Relaxed structures from a DFT study of Si on O's site in Al2O3 (R-3c)

They can include metastable forms and reference structures, such as a clean host or a free molecule. Learned potentials proposed many of the starting structures, and made any amorphous part.

A periodic cell (Al32O47Si, charge -2), relaxed in r2SCAN:
80
Lattice="-4.7595 -8.2436 0 -9.5189 0 0 -4.7595 -2.7479 -8.6638" pbc="T T T"
Al -7.13 -4.085 -8.489
Al -14.262 -8.222 -8.432
Al -9.528 -8.192 -8.439
Al -11.918 -4.087 -8.358
O -8.615 -9.526 -7.705
O -11.067 -2.576 -7.7
O -13.341 -9.6 -7.595
O -15.902 -8.255 -7.599
O -11.181 -8.327 -7.61
O -13.544 -6.759 -7.578
O -8.784 -6.713 -7.601
O -6.229 -5.465 -7.611
O -13.591 -4.26 -7.619
O -8.772 -4.219 -7.61
O -6.414 -2.608 -7.592
O -10.984 -5.473 -7.534
Al -11.905 -6.89 -6.731
Al -7.123 -6.765 -6.743
Al -9.501 -2.751 -6.744
Al -4.757 -2.64 -6.734
Al -11.931 -9.618 -6.263
Al -16.505 -9.368 -6.327
Al -9.475 -5.531 -6.279
Al -14.259 -5.423 -6.234
O -14.826 -9.663 -5.478
O -7.876 -7.964 -5.459
O -10.373 -9.629 -5.432
O -12.624 -8.156 -5.407
O -10.427 -6.876 -5.409
O -15.182 -6.845 -5.416
O -12.632 -5.768 -5.391
O -7.854 -5.577 -5.425
O -10.052 -4.081 -5.391
O -5.606 -4.083 -5.374
O -8.039 -2.745 -5.408
Si -12.632 -2.673 -5.244
Al -9.498 -8.303 -4.572
Al -14.261 -8.219 -4.571
Al -11.672 -4.434 -4.632
Al -7.184 -4.124 -4.562
Al -11.911 -6.976 -4.08
Al -7.154 -6.848 -4.101
Al -9.505 -2.734 -4.084
Al -4.815 -2.866 -3.954
O -6.238 -8.26 -3.286
O -11.021 -8.244 -3.195
O -13.566 -7.018 -3.232
O -8.794 -6.956 -3.248
O -11.159 -5.467 -3.242
O -6.432 -5.404 -3.209
O -8.584 -4.136 -3.234
O -6.453 -2.871 -3.197
O -8.783 -1.259 -3.229
O -3.914 -4.208 -3.053
O -4.171 -1.177 -3.103
O -10.973 -2.918 -3.04
Al -2.437 -1.449 -2.579
Al -4.788 -5.558 -2.368
Al -9.512 -5.497 -2.394
Al -7.156 -1.377 -2.355
Al -14.312 -8.276 -1.922
Al -9.538 -8.219 -1.878
Al -11.922 -4.118 -1.927
Al -7.151 -4.12 -1.906
O -12.656 -8.363 -1.076
O -7.879 -8.317 -1.065
O -5.514 -6.762 -1.11
O -10.256 -6.732 -1.086
O -12.81 -5.498 -1.076
O -8.065 -5.491 -1.077
O -10.244 -4.26 -1.057
O -7.886 -2.647 -1.069
O -3.127 -2.617 -1.097
O -10.45 -1.348 -1.065
O -5.53 -4.222 -1.024
O -5.72 -1.374 -1.048
Al -11.927 -6.872 -0.263
Al -7.138 -6.862 -0.237
Al -9.539 -2.74 -0.243
Al -4.766 -2.714 -0.245

A periodic cell (Al32O47Si), relaxed in r2SCAN:
80
Lattice="-4.7595 -8.2436 0 -9.5189 0 0 -4.7595 -2.7479 -8.6638" pbc="T T T"
Al -9.593 -8.193 -8.474
Al -11.942 -4.195 -8.459
Al -7.173 -4.118 -8.471
Al -14.304 -8.253 -8.405
O -8.786 -9.599 -7.833
O -13.398 -9.636 -7.585
O -11.223 -8.349 -7.606
O -13.573 -6.781 -7.562
O -8.824 -6.727 -7.605
O -11 -5.514 -7.567
O -6.245 -5.476 -7.612
O -13.603 -4.291 -7.642
O -8.808 -4.234 -7.608
O -6.495 -2.63 -7.634
O -15.957 -8.31 -7.533
O -11.252 -2.798 -7.488
Al -4.873 -2.649 -6.876
Al -7.201 -6.732 -6.774
Al -11.915 -6.885 -6.722
Al -9.497 -2.79 -6.701
Al -11.945 -9.611 -6.265
Al -14.262 -5.485 -6.255
Al -9.522 -5.51 -6.254
Al -16.256 -9.031 -5.888
Si -12.392 -2.724 -5.903
O -14.705 -9.657 -5.378
O -10.316 -9.716 -5.437
O -12.577 -8.14 -5.383
O -7.949 -7.894 -5.39
O -15.204 -6.924 -5.418
O -10.43 -6.874 -5.402
O -12.632 -5.707 -5.376
O -7.856 -5.551 -5.435
O -5.54 -4.064 -5.417
O -8.011 -2.761 -5.412
O -10.09 -4.063 -5.341
Al -9.537 -8.283 -4.584
Al -7.151 -4.118 -4.574
Al -14.157 -8.191 -4.48
Al -11.775 -4.283 -4.467
Al -4.809 -2.827 -4.166
Al -11.857 -6.916 -4.08
Al -7.172 -6.82 -4.057
Al -9.467 -2.746 -4.052
O -4.001 -1.328 -3.37
O -6.231 -8.272 -3.316
O -6.41 -5.379 -3.252
O -10.954 -8.268 -3.229
O -13.519 -6.991 -3.219
O -8.808 -6.982 -3.194
O -11.15 -5.446 -3.203
O -8.581 -4.136 -3.213
O -3.83 -4.139 -3.246
O -11.09 -2.899 -3.165
O -6.413 -2.872 -3.249
O -8.762 -1.258 -3.192
Al -2.389 -1.398 -2.451
Al -9.519 -5.499 -2.362
Al -4.756 -5.5 -2.414
Al -7.122 -1.393 -2.397
Al -14.274 -8.251 -1.879
Al -9.557 -8.221 -1.902
Al -11.914 -4.115 -1.89
Al -7.15 -4.136 -1.931
O -5.575 -6.751 -1.181
O -12.619 -8.384 -1.071
O -7.901 -8.371 -1.127
O -12.838 -5.47 -1.098
O -8.092 -5.502 -1.077
O -10.267 -4.258 -1.052
O -5.513 -4.221 -1.089
O -7.88 -2.669 -1.086
O -3.134 -2.631 -1.095
O -10.465 -1.366 -1.09
O -5.686 -1.389 -1.096
O -10.306 -6.784 -0.998
Al -7.178 -6.878 -0.27
Al -12.005 -6.87 -0.151
Al -9.548 -2.764 -0.249
Al -4.777 -2.737 -0.245

A periodic cell (Al32O47Si, charge +2), relaxed in r2SCAN:
80
Lattice="-4.7595 -8.2436 0 -9.5189 0 0 -4.7595 -2.7479 -8.6638" pbc="T T T"
Al -11.852 -4.186 -8.572
Al -9.579 -8.152 -8.475
Al -14.281 -8.245 -8.4
Al -7.143 -4.092 -8.441
O -8.631 -9.481 -7.707
O -13.391 -9.612 -7.56
O -15.949 -8.297 -7.599
O -11.197 -8.337 -7.581
O -13.561 -6.701 -7.581
O -8.784 -6.709 -7.595
O -10.994 -5.475 -7.56
O -6.155 -5.417 -7.571
O -8.783 -4.214 -7.586
O -6.463 -2.595 -7.604
O -11.204 -2.77 -7.469
O -13.387 -4.062 -7.394
Al -4.89 -2.468 -6.819
Al -11.907 -6.87 -6.716
Al -7.133 -6.751 -6.749
Al -9.459 -2.765 -6.677
Al -11.952 -9.585 -6.252
Al -16.687 -9.311 -6.295
Al -14.28 -5.509 -6.188
Al -9.495 -5.52 -6.246
Si -12.347 -3.288 -6.195
O -15.071 -9.743 -5.429
O -10.258 -9.697 -5.417
O -12.661 -8.179 -5.392
O -7.919 -8.017 -5.405
O -15.219 -6.878 -5.414
O -10.449 -6.879 -5.409
O -7.826 -5.569 -5.427
O -5.415 -3.945 -5.4
O -8.041 -2.722 -5.393
O -12.662 -5.77 -5.34
O -10.081 -4.082 -5.318
Al -14.312 -8.261 -4.559
Al -9.53 -8.226 -4.555
Al -7.139 -4.106 -4.564
Al -11.758 -4.362 -4.392
Al -11.931 -6.972 -4.074
Al -7.149 -6.851 -4.072
Al -9.507 -2.773 -4.052
Al -4.821 -2.778 -4.021
O -6.236 -8.257 -3.257
O -6.407 -5.37 -3.255
O -4.004 -1.307 -3.316
O -10.966 -8.279 -3.241
O -13.566 -7.016 -3.22
O -8.798 -6.991 -3.221
O -11.164 -5.501 -3.171
O -8.588 -4.133 -3.203
O -3.823 -4.124 -3.249
O -11.147 -2.912 -3.211
O -6.442 -2.86 -3.234
O -8.816 -1.274 -3.242
Al -7.167 -1.374 -2.455
Al -9.508 -5.518 -2.374
Al -4.766 -5.505 -2.428
Al -2.38 -1.387 -2.426
Al -14.299 -8.233 -1.92
Al -9.524 -8.239 -1.911
Al -11.919 -4.1 -1.878
Al -7.156 -4.13 -1.917
O -12.622 -8.361 -1.073
O -7.873 -8.36 -1.099
O -5.523 -6.736 -1.104
O -8.086 -5.494 -1.063
O -12.861 -5.446 -1.122
O -10.276 -4.27 -1.069
O -5.509 -4.192 -1.083
O -7.904 -2.63 -1.068
O -3.096 -2.616 -1.072
O -5.674 -1.388 -1.103
O -10.274 -6.798 -1.018
O -10.414 -1.364 -1.047
Al -7.163 -6.86 -0.26
Al -11.975 -6.802 -0.325
Al -9.567 -2.814 -0.287
Al -4.737 -2.722 -0.23

A periodic cell (Al32O47Si, charge +4), relaxed in r2SCAN:
80
Lattice="-4.7595 -8.2436 0 -9.5189 0 0 -4.7595 -2.7479 -8.6638" pbc="T T T"
Al -14.274 -8.236 -8.409
Al -9.546 -8.226 -8.407
Al -7.141 -4.096 -8.416
O -13.352 -9.58 -7.569
O -15.937 -8.37 -7.58
O -11.168 -8.35 -7.56
O -13.558 -6.7 -7.556
O -8.834 -6.721 -7.569
O -6.183 -5.452 -7.56
O -8.819 -4.236 -7.563
O -6.455 -2.614 -7.575
O -8.571 -9.633 -7.544
O -11.163 -5.323 -7.474
O -13.369 -4.108 -7.486
O -11.176 -2.803 -7.518
Al -4.87 -2.676 -6.772
Al -11.919 -6.923 -6.739
Al -7.143 -6.852 -6.734
Al -9.419 -2.704 -6.749
Si -11.935 -4.002 -6.432
Al -16.638 -9.504 -6.255
Al -11.908 -9.589 -6.245
Al -14.361 -5.521 -6.218
Al -9.456 -5.537 -6.231
O -12.617 -5.432 -5.452
O -10.387 -4.08 -5.454
O -15.025 -9.76 -5.424
O -10.197 -9.748 -5.408
O -12.637 -8.083 -5.404
O -7.881 -8.112 -5.412
O -15.218 -6.876 -5.406
O -10.471 -6.841 -5.418
O -7.848 -5.601 -5.411
O -5.431 -3.962 -5.415
O -8.089 -2.748 -5.409
Al -14.298 -8.224 -4.563
Al -9.506 -8.228 -4.571
Al -7.159 -4.125 -4.564
Al -11.907 -4.128 -4.187
Al -7.143 -6.858 -4.055
Al -9.514 -2.703 -4.052
Al -11.879 -6.899 -4.045
Al -4.863 -2.739 -4
O -10.95 -8.259 -3.279
O -13.547 -6.93 -3.266
O -8.65 -4.127 -3.274
O -6.48 -2.863 -3.265
O -3.998 -1.295 -3.292
O -8.807 -1.217 -3.278
O -6.216 -8.232 -3.238
O -8.803 -6.983 -3.241
O -11.204 -5.415 -3.158
O -6.42 -5.356 -3.241
O -3.876 -4.061 -3.177
O -11.144 -2.848 -3.183
Al -7.165 -1.352 -2.559
Al -9.514 -5.506 -2.384
Al -4.791 -5.489 -2.382
Al -2.376 -1.345 -2.387
Al -14.3 -8.213 -1.928
Al -9.508 -8.229 -1.929
Al -7.164 -4.128 -1.924
Al -11.903 -4.114 -1.744
O -7.874 -8.356 -1.079
O -12.61 -8.315 -1.137
O -5.49 -6.737 -1.066
O -8.081 -5.482 -1.075
O -7.924 -2.624 -1.133
O -5.663 -1.403 -1.144
O -10.265 -6.791 -1.041
O -12.867 -5.463 -1.036
O -10.257 -4.262 -1.038
O -5.532 -4.184 -1.035
O -3.075 -2.609 -1.041
O -10.404 -1.347 -1.034
Al -7.153 -6.855 -0.261
Al -11.933 -6.819 -0.281
Al -9.552 -2.787 -0.274
Al -4.706 -2.726 -0.274
Al -7.136 -1.38 -0.107

A periodic cell (Al32O47Si, charge -1, atomic moments summing to 0.5 μB), relaxed in r2SCAN:
80
Lattice="-4.7595 -8.2436 0 -9.5189 0 0 -4.7595 -2.7479 -8.6638" pbc="T T T"
Al -7.147 -4.106 -8.454
Al -14.262 -8.224 -8.442
Al -9.538 -8.197 -8.448
Al -11.912 -4.096 -8.393
O -8.636 -9.546 -7.723
O -11.076 -2.595 -7.702
O -13.357 -9.605 -7.601
O -11.19 -8.333 -7.611
O -15.908 -8.25 -7.621
O -13.548 -6.751 -7.582
O -8.793 -6.722 -7.598
O -10.987 -5.473 -7.551
O -6.223 -5.465 -7.606
O -13.584 -4.233 -7.606
O -8.783 -4.227 -7.602
O -6.451 -2.614 -7.614
Al -4.836 -2.615 -6.793
Al -11.906 -6.879 -6.734
Al -7.137 -6.763 -6.746
Al -9.509 -2.761 -6.745
Al -11.959 -9.607 -6.265
Al -16.459 -9.334 -6.322
Al -9.497 -5.527 -6.272
Al -14.26 -5.439 -6.232
O -14.845 -9.662 -5.463
O -7.865 -8.003 -5.452
O -10.374 -9.659 -5.444
O -12.629 -8.149 -5.407
O -15.187 -6.854 -5.419
O -10.428 -6.888 -5.414
O -12.624 -5.741 -5.381
O -7.869 -5.594 -5.425
O -10.086 -4.082 -5.37
O -5.617 -4.086 -5.388
Si -12.629 -2.746 -5.414
O -8.052 -2.749 -5.416
Al -9.501 -8.302 -4.601
Al -14.258 -8.216 -4.561
Al -7.201 -4.135 -4.567
Al -11.697 -4.411 -4.515
Al -11.897 -6.98 -4.087
Al -7.147 -6.863 -4.099
Al -9.509 -2.737 -4.088
Al -4.836 -2.885 -4.038
O -6.228 -8.268 -3.281
O -8.788 -6.989 -3.251
O -10.983 -8.277 -3.226
O -13.551 -7.018 -3.235
O -11.15 -5.49 -3.212
O -6.432 -5.407 -3.222
O -8.598 -4.136 -3.231
O -6.45 -2.882 -3.218
O -8.785 -1.27 -3.231
O -4.067 -1.262 -3.225
O -3.878 -4.196 -3.108
O -11.072 -2.901 -3.128
Al -9.504 -5.518 -2.39
Al -4.779 -5.545 -2.384
Al -7.148 -1.392 -2.378
Al -2.393 -1.402 -2.439
Al -14.292 -8.266 -1.926
Al -9.529 -8.249 -1.931
Al -11.925 -4.116 -1.9
Al -7.149 -4.126 -1.916
O -12.639 -8.371 -1.093
O -7.877 -8.349 -1.097
O -10.247 -6.752 -1.094
O -5.52 -6.767 -1.12
O -12.818 -5.497 -1.084
O -8.067 -5.497 -1.085
O -10.246 -4.244 -1.075
O -7.878 -2.646 -1.071
O -3.121 -2.624 -1.075
O -10.453 -1.359 -1.079
O -5.693 -1.389 -1.09
O -5.519 -4.228 -1.048
Al -11.925 -6.878 -0.271
Al -7.149 -6.867 -0.253
Al -9.53 -2.744 -0.238
Al -4.773 -2.727 -0.243

A periodic cell (Al32O47Si, charge +1, atomic moments summing to 0.6 μB), relaxed in r2SCAN:
80
Lattice="-4.7595 -8.2436 0 -9.5189 0 0 -4.7595 -2.7479 -8.6638" pbc="T T T"
Al -11.935 -4.209 -8.476
Al -7.19 -4.128 -8.481
Al -14.301 -8.246 -8.413
Al -9.58 -8.234 -8.449
O -8.761 -9.667 -7.768
O -13.393 -9.626 -7.587
O -11.209 -8.366 -7.588
O -13.57 -6.777 -7.562
O -8.841 -6.738 -7.607
O -11.007 -5.517 -7.569
O -6.24 -5.468 -7.604
O -13.596 -4.276 -7.627
O -8.817 -4.24 -7.605
O -6.518 -2.644 -7.636
O -15.958 -8.293 -7.548
O -11.236 -2.805 -7.496
Al -4.922 -2.742 -6.884
Al -7.231 -6.712 -6.792
Al -11.909 -6.889 -6.723
Al -9.463 -2.776 -6.712
Al -11.921 -9.612 -6.262
Al -14.265 -5.517 -6.261
Al -9.544 -5.495 -6.256
Si -12.294 -2.648 -6.016
Al -16.182 -8.914 -5.856
O -10.242 -9.763 -5.444
O -14.689 -9.662 -5.367
O -12.559 -8.141 -5.376
O -7.964 -7.878 -5.391
O -15.212 -6.959 -5.425
O -10.435 -6.864 -5.397
O -12.641 -5.688 -5.378
O -7.864 -5.531 -5.441
O -10.175 -4.02 -5.367
O -5.486 -4.034 -5.43
O -8.004 -2.766 -5.418
Al -9.534 -8.272 -4.578
Al -7.137 -4.113 -4.578
Al -14.129 -8.199 -4.455
Al -11.84 -4.28 -4.458
Al -11.85 -6.908 -4.073
Al -4.822 -2.806 -4.098
Al -9.473 -2.747 -4.05
Al -7.186 -6.815 -4.049
O -4.001 -1.32 -3.359
O -6.234 -8.271 -3.323
O -6.406 -5.376 -3.265
O -3.838 -4.136 -3.253
O -10.953 -8.276 -3.237
O -13.515 -6.988 -3.213
O -8.815 -6.98 -3.192
O -11.164 -5.434 -3.202
O -8.591 -4.137 -3.227
O -11.137 -2.888 -3.225
O -6.426 -2.872 -3.245
O -8.764 -1.262 -3.183
Al -9.525 -5.497 -2.369
Al -4.766 -5.506 -2.4
Al -7.125 -1.389 -2.393
Al -2.391 -1.391 -2.447
Al -14.272 -8.257 -1.87
Al -9.558 -8.222 -1.899
Al -11.917 -4.126 -1.882
Al -7.157 -4.139 -1.927
O -5.562 -6.763 -1.155
O -12.615 -8.385 -1.065
O -7.903 -8.375 -1.125
O -12.847 -5.484 -1.077
O -8.094 -5.501 -1.079
O -10.269 -4.249 -1.065
O -5.516 -4.24 -1.091
O -7.887 -2.671 -1.084
O -3.137 -2.642 -1.096
O -10.47 -1.376 -1.096
O -5.687 -1.397 -1.096
O -10.306 -6.781 -1
Al -7.184 -6.879 -0.27
Al -9.551 -2.763 -0.253
Al -11.99 -6.871 -0.155
Al -4.786 -2.758 -0.248

A periodic cell (Al32O47Si, charge +3, atomic moments summing to 0.6 μB), relaxed in r2SCAN:
80
Lattice="-4.7595 -8.2436 0 -9.5189 0 0 -4.7595 -2.7479 -8.6638" pbc="T T T"
Al -11.845 -4.205 -8.652
Al -14.276 -8.237 -8.405
Al -9.555 -8.196 -8.434
Al -7.143 -4.094 -8.44
O -13.358 -9.586 -7.576
O -8.597 -9.559 -7.611
O -15.942 -8.309 -7.586
O -11.176 -8.345 -7.565
O -13.555 -6.688 -7.574
O -8.79 -6.721 -7.588
O -11.016 -5.461 -7.566
O -6.144 -5.411 -7.565
O -8.786 -4.223 -7.585
O -11.129 -2.79 -7.567
O -6.456 -2.607 -7.594
O -13.304 -4.045 -7.369
Al -4.889 -2.588 -6.79
Al -11.904 -6.874 -6.725
Al -7.138 -6.752 -6.743
Al -9.405 -2.725 -6.74
Al -11.92 -9.578 -6.25
Al -9.513 -5.515 -6.267
Si -12.094 -3.397 -6.272
Al -16.647 -9.317 -6.25
Al -14.287 -5.512 -6.188
O -15.028 -9.72 -5.443
O -10.206 -9.73 -5.413
O -12.644 -8.147 -5.398
O -7.911 -8.023 -5.396
O -15.225 -6.864 -5.408
O -10.452 -6.86 -5.408
O -7.864 -5.558 -5.43
O -10.292 -4.011 -5.443
O -5.408 -3.94 -5.408
O -8.067 -2.732 -5.41
O -12.653 -5.688 -5.343
Al -14.299 -8.236 -4.555
Al -9.525 -8.22 -4.555
Al -7.159 -4.11 -4.569
Al -11.886 -4.328 -4.267
Al -11.917 -6.956 -4.071
Al -7.156 -6.852 -4.061
Al -9.538 -2.74 -4.07
Al -4.853 -2.763 -3.992
O -10.964 -8.281 -3.26
O -6.233 -8.254 -3.253
O -6.422 -5.366 -3.254
O -8.64 -4.135 -3.255
O -6.475 -2.868 -3.25
O -8.821 -1.262 -3.257
O -4 -1.308 -3.311
O -13.564 -6.996 -3.226
O -8.803 -6.993 -3.222
O -11.185 -5.491 -3.152
O -3.862 -4.114 -3.21
O -11.177 -2.911 -3.22
Al -7.175 -1.369 -2.49
Al -9.515 -5.522 -2.379
Al -4.791 -5.515 -2.392
Al -2.384 -1.379 -2.417
Al -14.297 -8.238 -1.921
Al -9.519 -8.243 -1.915
Al -7.163 -4.135 -1.926
Al -11.923 -4.116 -1.803
O -12.618 -8.368 -1.088
O -7.871 -8.364 -1.094
O -5.508 -6.752 -1.081
O -12.862 -5.475 -1.074
O -8.085 -5.487 -1.074
O -10.274 -4.276 -1.06
O -5.516 -4.213 -1.072
O -7.921 -2.642 -1.094
O -3.09 -2.621 -1.057
O -5.665 -1.416 -1.142
O -10.266 -6.8 -1.023
O -10.41 -1.371 -1.047
Al -7.158 -6.857 -0.262
Al -11.95 -6.835 -0.297
Al -9.57 -2.82 -0.296
Al -4.735 -2.744 -0.245

A periodic cell (Al32O47Si, charge +6), relaxed in r2SCAN:
80
Lattice="-4.7595 -8.2436 0 -9.5189 0 0 -4.7595 -2.7479 -8.6638" pbc="T T T"
Al -9.561 -8.272 -8.355
Al -14.257 -8.246 -8.409
Al -11.886 -4.175 -8.43
Al -7.123 -4.141 -8.215
O -15.965 -8.327 -7.668
O -8.611 -9.686 -7.65
O -11.2 -8.383 -7.573
O -10.971 -5.528 -7.576
O -8.779 -4.33 -7.57
O -11.128 -2.667 -7.643
O -13.416 -9.633 -7.536
O -13.562 -6.767 -7.536
O -8.787 -6.846 -7.522
O -6.188 -5.497 -7.512
O -13.518 -4.232 -7.528
O -6.46 -2.643 -7.513
Al -11.911 -6.89 -6.754
Al -7.106 -6.854 -6.763
Al -9.479 -2.845 -6.812
Al -4.808 -2.769 -6.827
Al -16.641 -9.627 -6.647
Al -11.944 -9.603 -6.253
Al -9.504 -5.544 -6.282
Al -14.285 -5.521 -6.214
O -10.244 -9.674 -5.455
O -12.63 -8.128 -5.394
O -15.256 -6.928 -5.375
O -10.504 -6.799 -5.385
O -7.873 -5.691 -5.4
O -10.173 -3.994 -5.437
O -8.086 -2.745 -5.403
O -15.242 -9.68 -5.329
O -7.877 -8.401 -5.329
O -12.695 -5.592 -5.325
O -5.438 -3.988 -5.34
O -12.698 -2.702 -5.297
Al -11.74 -4.231 -4.726
Al -14.227 -8.223 -4.587
Al -9.646 -8.141 -4.604
Al -7.164 -4.169 -4.564
Si -2.416 -1.419 -4.313
Al -5.007 -2.607 -4.216
Al -11.968 -6.875 -4.054
Al -7.166 -6.821 -4.064
Al -9.415 -2.806 -4.07
O -6.442 -8.434 -3.285
O -10.969 -8.277 -3.251
O -8.814 -7.052 -3.265
O -11.245 -2.727 -3.336
O -3.882 -1.448 -3.299
O -8.851 -1.281 -3.251
O -13.644 -7.042 -3.22
O -6.402 -5.409 -3.234
O -11.318 -5.263 -3.218
O -8.599 -4.181 -3.247
O -6.441 -2.885 -3.241
Al -9.492 -5.526 -2.391
Al -7.152 -1.41 -2.389
Al -4.943 -5.744 -2.239
Al -2.428 -1.454 -2.002
Al -14.26 -8.373 -1.858
Al -9.567 -8.229 -1.867
Al -7.164 -4.146 -1.88
Al -11.806 -4.259 -1.689
O -12.906 -5.561 -1.155
O -12.618 -8.422 -1.109
O -10.284 -6.732 -1.137
O -8.067 -5.55 -1.077
O -5.476 -4.312 -1.113
O -10.181 -4.229 -1.067
O -3.132 -2.808 -1.071
O -7.87 -2.66 -1.069
O -5.655 -1.424 -1.119
O -7.944 -8.426 -0.993
O -5.562 -6.924 -1.049
O -10.464 -1.423 -0.987
Al -11.924 -6.924 -0.416
Al -7.193 -6.909 -0.201
Al -9.472 -2.773 -0.174
Al -4.792 -2.808 -0.241

A periodic cell (Al32O47Si, charge +5, atomic moments summing to 0.3 μB), relaxed in r2SCAN:
80
Lattice="-4.7595 -8.2436 0 -9.5189 0 0 -4.7595 -2.7479 -8.6638" pbc="T T T"
Al -14.27 -8.251 -8.417
Al -9.561 -8.274 -8.391
Al -11.897 -4.175 -8.428
Al -7.138 -4.144 -8.22
O -15.968 -8.335 -7.656
O -8.626 -9.688 -7.649
O -11.191 -8.395 -7.564
O -13.567 -6.774 -7.55
O -10.977 -5.528 -7.571
O -8.791 -4.32 -7.55
O -11.132 -2.666 -7.647
O -13.417 -9.633 -7.531
O -8.793 -6.843 -7.528
O -6.194 -5.503 -7.525
O -13.524 -4.23 -7.527
O -6.46 -2.643 -7.522
Al -11.912 -6.899 -6.753
Al -7.116 -6.856 -6.769
Al -9.495 -2.838 -6.793
Al -4.819 -2.77 -6.785
Al -16.658 -9.637 -6.645
Al -9.525 -5.547 -6.261
Al -11.925 -9.625 -6.239
Al -14.283 -5.529 -6.228
O -10.233 -9.755 -5.4
O -12.626 -8.147 -5.396
O -15.255 -6.927 -5.382
O -10.486 -6.849 -5.391
O -7.88 -5.689 -5.401
O -12.673 -5.625 -5.36
O -10.22 -4 -5.413
O -5.462 -4.019 -5.38
O -8.104 -2.755 -5.402
O -15.233 -9.677 -5.329
O -7.875 -8.394 -5.333
O -12.669 -2.677 -5.328
Al -11.814 -4.234 -4.659
Al -14.223 -8.218 -4.586
Al -9.644 -8.209 -4.588
Al -7.162 -4.163 -4.565
Si -2.409 -1.408 -4.317
Al -11.943 -6.888 -4.066
Al -7.173 -6.815 -4.063
Al -9.428 -2.812 -4.065
Al -4.905 -2.775 -4.114
O -6.428 -8.419 -3.293
O -8.815 -7.054 -3.26
O -11.231 -2.707 -3.321
O -3.862 -1.415 -3.298
O -8.849 -1.276 -3.254
O -10.969 -8.284 -3.243
O -13.622 -7.034 -3.232
O -6.421 -5.405 -3.236
O -11.256 -5.313 -3.228
O -8.606 -4.179 -3.244
O -6.454 -2.893 -3.24
Al -9.512 -5.522 -2.396
Al -7.152 -1.415 -2.396
Al -4.871 -5.627 -2.319
Al -2.417 -1.426 -2
Al -14.253 -8.322 -1.865
Al -9.565 -8.227 -1.868
Al -7.165 -4.148 -1.884
Al -11.864 -4.221 -1.78
O -12.614 -8.413 -1.111
O -5.55 -6.861 -1.088
O -10.277 -6.738 -1.125
O -12.887 -5.546 -1.137
O -8.08 -5.538 -1.072
O -5.491 -4.291 -1.088
O -10.227 -4.222 -1.086
O -7.878 -2.658 -1.069
O -5.654 -1.423 -1.114
O -7.94 -8.405 -0.991
O -3.118 -2.76 -1.036
O -10.451 -1.391 -0.993
Al -11.921 -6.912 -0.417
Al -7.179 -6.893 -0.207
Al -9.493 -2.773 -0.191
Al -4.79 -2.803 -0.228

A periodic cell (Al32O47Si, charge +6), relaxed in r2SCAN:
80
Lattice="-4.7595 -8.2436 0 -9.5189 0 0 -4.7595 -2.7479 -8.6638" pbc="T T T"
Al -9.433 -10.896 -8.571
Al -14.244 -8.226 -8.429
Al -9.482 -8.137 -8.398
Al -11.8 -4.119 -8.386
Al -7.194 -4.141 -8.437
O -15.913 -8.27 -7.658
O -13.312 -9.621 -7.598
O -8.599 -9.583 -7.621
O -11.157 -8.347 -7.646
O -13.535 -6.667 -7.593
O -8.773 -6.713 -7.56
O -6.176 -5.449 -7.639
O -8.774 -4.213 -7.559
O -11.172 -2.593 -7.594
O -10.963 -5.469 -7.542
O -6.267 -2.705 -7.527
O -13.561 -3.812 -7.241
Al -11.87 -6.853 -6.743
Al -7.133 -6.794 -6.741
Al -9.504 -2.748 -6.737
Al -16.552 -9.432 -6.43
Al -11.971 -9.539 -6.262
Al -14.263 -5.588 -6.215
Si -5.173 -2.937 -6.248
Al -9.517 -5.512 -6.139
O -10.225 -9.789 -5.493
O -15.031 -9.744 -5.475
O -12.641 -8.096 -5.457
O -15.233 -6.895 -5.455
O -7.88 -8.191 -5.442
O -10.441 -6.923 -5.406
O -12.618 -5.575 -5.417
O -7.861 -5.613 -5.384
O -10.281 -4.004 -5.395
O -8.029 -2.741 -5.428
O -5.546 -4.177 -5.339
Al -14.299 -8.255 -4.718
Al -9.501 -8.323 -4.568
Al -7.173 -4.129 -4.483
Al -11.808 -4.291 -4.431
Al -11.869 -6.934 -4.101
Al -7.159 -6.866 -4.099
Al -9.528 -2.759 -4.118
O -6.226 -8.266 -3.311
O -13.552 -6.989 -3.311
O -11.194 -2.853 -3.275
O -8.797 -1.268 -3.305
O -10.989 -8.291 -3.235
O -8.783 -7.015 -3.249
O -11.167 -5.454 -3.207
O -6.419 -5.417 -3.178
O -8.617 -4.107 -3.232
O -3.803 -4.129 -3.248
O -6.468 -2.869 -3.171
O -4.026 -1.275 -3.225
Al -4.781 -2.768 -2.638
Al -4.736 -5.54 -2.47
Al -2.38 -1.34 -2.481
Al -9.499 -5.521 -2.436
Al -7.196 -1.372 -2.435
Al -14.295 -8.249 -2.246
Al -9.487 -8.196 -1.93
Al -11.875 -4.167 -1.901
Al -7.198 -4.101 -1.892
O -5.431 -4.111 -1.17
O -3.175 -2.633 -1.162
O -7.799 -8.363 -1.062
O -10.202 -6.763 -1.082
O -12.861 -5.495 -1.097
O -8.082 -5.445 -1.08
O -10.259 -4.26 -1.119
O -5.617 -1.433 -1.142
O -12.719 -8.313 -1.019
O -5.457 -6.882 -1.025
O -7.888 -2.553 -0.988
O -10.284 -1.261 -0.971
Al -11.816 -6.783 -0.32
Al -7.208 -6.783 -0.304
Al -9.561 -2.865 -0.311
Al -4.749 -2.716 -0.048
